Relaxed structures: Hf4Al2CN

Films of Hf4Al2CN with (11-20) faces were cut to different thicknesses. Each has the bulk's composition, and bare surfaces. The in-plane lattice was held at the bulk's, and all atoms relaxed.

The (11-20) surface of Hf4Al2CN (P-3m1), 4.8 Å film, relaxed in PBEsol (Quantum ESPRESSO):
24
Lattice="14.1987 0 0 0 5.5586 0 0 0 16.206" pbc="T T F"
Hf 13.026 1.011 6.542
Hf 1.173 4.547 6.542
Hf 8.221 1.032 6.566
C 0 2.779 6.581
N 7.099 2.779 6.623
Hf 5.978 4.527 6.566
Al 3.596 0.625 6.712
Al 10.602 4.934 6.712
C 0 0 8.103
N 7.099 0 8.103
Al 10.609 1.842 8.103
Hf 1.295 1.867 8.103
Hf 5.812 1.855 8.103
Al 3.589 3.717 8.103
Hf 8.387 3.703 8.103
Hf 12.904 3.691 8.103
Al 3.596 0.625 9.494
Al 10.602 4.934 9.494
Hf 8.221 1.032 9.64
C 0 2.779 9.625
N 7.099 2.779 9.583
Hf 5.978 4.527 9.64
Hf 13.026 1.011 9.664
Hf 1.173 4.547 9.664

The (11-20) surface of Hf4Al2CN (P-3m1), 6.4 Å film, relaxed in PBEsol (Quantum ESPRESSO):
32
Lattice="14.1987 0 0 0 5.5586 0 0 0 17.809" pbc="T T F"
Hf 8.215 1.046 6.525
Hf 13.013 1.029 6.515
Hf 1.186 4.529 6.515
Hf 5.983 4.513 6.525
C 0 2.779 6.57
N 7.099 2.779 6.655
Al 3.6 0.555 7.042
Al 10.599 5.003 7.042
Al 10.618 1.973 7.922
Al 3.581 3.585 7.922
C 0 0 8.024
N 7.099 0 8.05
Hf 1.266 1.868 8.126
Hf 12.933 3.691 8.126
Hf 5.844 1.855 8.16
Hf 8.355 3.704 8.16
Hf 8.355 0.925 9.649
Hf 5.844 4.634 9.649
Hf 12.933 0.911 9.683
Hf 1.266 4.647 9.683
C 0 2.779 9.785
N 7.099 2.779 9.759
Al 3.581 0.806 9.887
Al 10.618 4.753 9.887
Al 10.599 2.224 10.767
Al 3.6 3.335 10.767
C 0 0 11.239
N 7.099 0 11.154
Hf 1.186 1.75 11.294
Hf 5.983 1.734 11.284
Hf 8.215 3.825 11.284
Hf 13.013 3.809 11.294

The (11-20) surface of Hf4Al2CN (P-3m1), 8.0 Å film, relaxed in PBEsol (Quantum ESPRESSO):
40
Lattice="14.1987 0 0 0 5.5586 0 0 0 19.4119" pbc="T T F"
Hf 8.229 1.039 6.547
Hf 12.997 1.025 6.508
C 0 2.779 6.541
Hf 1.201 4.533 6.508
Hf 5.969 4.52 6.547
N 7.099 2.779 6.622
Al 3.591 0.578 7.004
Al 10.608 4.981 7.004
C 0 0 8.034
Al 10.614 1.983 7.984
Al 3.584 3.576 7.984
N 7.099 0 8.096
Hf 5.867 1.842 8.111
Hf 1.244 1.86 8.08
Hf 8.332 3.717 8.111
Hf 12.955 3.699 8.08
Hf 8.385 0.909 9.706
Hf 12.918 0.907 9.706
Al 3.559 1.141 9.706
C 0 2.779 9.706
N 7.099 2.779 9.706
Al 10.639 4.418 9.706
Hf 5.814 4.649 9.706
Hf 1.281 4.651 9.706
N 7.099 0 11.316
Hf 5.867 1.842 11.301
Hf 1.244 1.86 11.332
Hf 8.332 3.717 11.301
Hf 12.955 3.699 11.332
C 0 0 11.378
Al 10.614 1.983 11.428
Al 3.584 3.576 11.428
Al 3.591 0.578 12.408
Al 10.608 4.981 12.408
N 7.099 2.779 12.79
Hf 8.229 1.039 12.865
Hf 12.997 1.025 12.903
C 0 2.779 12.871
Hf 1.201 4.533 12.903
Hf 5.969 4.52 12.865
